Ge5SSe3Te (R3m)

The starting structure is that of GeSe (Fm-3m), with 1/5 of the Se replaced by S and 1/5 of the Se replaced by Te in one ordered arrangement.

How was it computed?
HSE06: hybrid DFT, gave the structure
r2SCAN: meta-GGA DFT, relaxed for itself
PET-OMat-S: machine-learned potential, relaxed for itself

Computing times, on virtual CPUs of a shared AMD EPYC server
Method | k-points | One run
HSE06 | 8×8×8 | 94 s on 16 CPUs
r2SCAN | 8×8×8 | 1.7 min on 2 CPUs
r2SCAN (second run) | 8×8×8 | 88 s on 1 CPU
HISS | 4×4×4 | 82 s on 2 CPUs
PET-OMat-S | n/a | under 1 s on 1 CPU
One run is the wall time to compute the 10-atom cell from scratch, at fixed geometry with those k-points, plus any analysis of its bands, orbitals and charges, which differs between methods.

Spin-orbit coupling is left out of the properties listed below, though the crystal holds Te. The formation energy's elemental references include the S8 molecule.

What does the calculation predict?
Property | HSE06 | r2SCAN | PET-OMat-S
Band gap (eV) | 0.51 | 0.35 | n/a
Formation energy (eV/atom) | −0.135 | −0.131 | −0.189
Volume per atom (Å³) | 23.63 | 24.03 | 24.23
Bulk modulus (GPa) | n/a | n/a | 34
Harmonic-mean electron mass (m_e) | n/a | 0.247 | n/a
Harmonic-mean hole mass (m_e) | n/a | 0.39 | n/a

In HSE06 the gap is indirect.

What is known of its stability?
The polar vibrations of monochalcogenides of Ge, Sn or Pb are sensitive to the pseudopotential, the basis and, with a narrow gap or none, the k-mesh. Under one functional, two programs can differ on them by tens of cm⁻¹, and even on whether the cell is stable, so a difference between methods needn't come from the functional. At 0 K, PBEsol in a DFT program finds no imaginary vibration at the zone centre.

Where are the atoms?
data_Ge5SSe3Te
_symmetry_space_group_name_H-M 'R3m'
_symmetry_Int_Tables_number 160
_cell_length_a 3.949
_cell_length_b 3.949
_cell_length_c 52.487
_cell_angle_alpha 90
_cell_angle_beta 90
_cell_angle_gamma 120
loop_
_atom_site_label
_atom_site_fract_x
_atom_site_fract_y
_atom_site_fract_z
S1 0 0 0.4958
Ge1 0 0 0.0014
Ge2 0 0 0.6015
Ge3 0 0 0.2018
Ge4 0 0 0.8068
Ge5 0 0 0.4078
Se1 0 0 0.2936
Se2 0 0 0.894
Se3 0 0 0.0996
Te1 0 0 0.6978